Relaxed structures: Ga2TeSe

Biaxial strain was applied to Ga2TeSe in the (001) plane. Positive strain is tensile. Indices refer to the conventional cell of the ordered crystal (Fmmm). On the tetragonal axes of the simpler crystal in which Se and Te aren't told apart, (001) is of the type {110}. The atoms and the rest of the lattice relaxed, so that the only stress is the imposed one.

Ga2TeSe (Fmmm), -1% biaxial strain in the (001) plane, relaxed in PBE (GPAW):
{"group": "Fmmm", "cell": {"a": 6.498, "b": 11.216, "c": 11.5}, "sites": [["Ga", "8f", 0.25, 0.25, 0.25], ["Ga", "8g", 0.2381, 0, 0.5], ["Se", "8h", 0, 0.1714, 0.5], ["Te", "8i", 0, 0, 0.1782]]}

Ga2TeSe (Fmmm), -0.5% biaxial strain in the (001) plane, relaxed in PBE (GPAW):
{"group": "Fmmm", "cell": {"a": 6.531, "b": 11.273, "c": 11.468}, "sites": [["Ga", "8f", 0.25, 0.25, 0.25], ["Ga", "8g", 0.2379, 0, 0.5], ["Se", "8h", 0, 0.1703, 0.5], ["Te", "8i", 0, 0, 0.1782]]}

Ga2TeSe (Fmmm), +0.5% biaxial strain in the (001) plane, relaxed in PBE (GPAW):
{"group": "Fmmm", "cell": {"a": 6.596, "b": 11.386, "c": 11.403}, "sites": [["Ga", "8f", 0.25, 0.25, 0.25], ["Ga", "8g", 0.2376, 0, 0.5], ["Se", "8h", 0, 0.1682, 0.5], ["Te", "8i", 0, 0, 0.1784]]}

Ga2TeSe (Fmmm), +1% biaxial strain in the (001) plane, relaxed in PBE (GPAW):
{"group": "Fmmm", "cell": {"a": 6.629, "b": 11.373, "c": 11.443}, "sites": [["Ga", "8f", 0.25, 0.25, 0.25], ["Ga", "8g", 0.2374, 0, 0.5], ["Se", "8i", 0, 0, 0.3328], ["Te", "8h", 0, 0.1784, 0]]}

Ga2TeSe (Fmmm), +1% biaxial strain in the (001) plane, other dimensions held, relaxed in PBE (GPAW):
{"group": "Fmmm", "cell": {"a": 6.629, "b": 11.435, "c": 11.443}, "sites": [["Ga", "8f", 0.25, 0.25, 0.25], ["Ga", "8g", 0.2375, 0, 0.5], ["Se", "8i", 0, 0, 0.3329], ["Te", "8h", 0, 0.1777, 0]]}
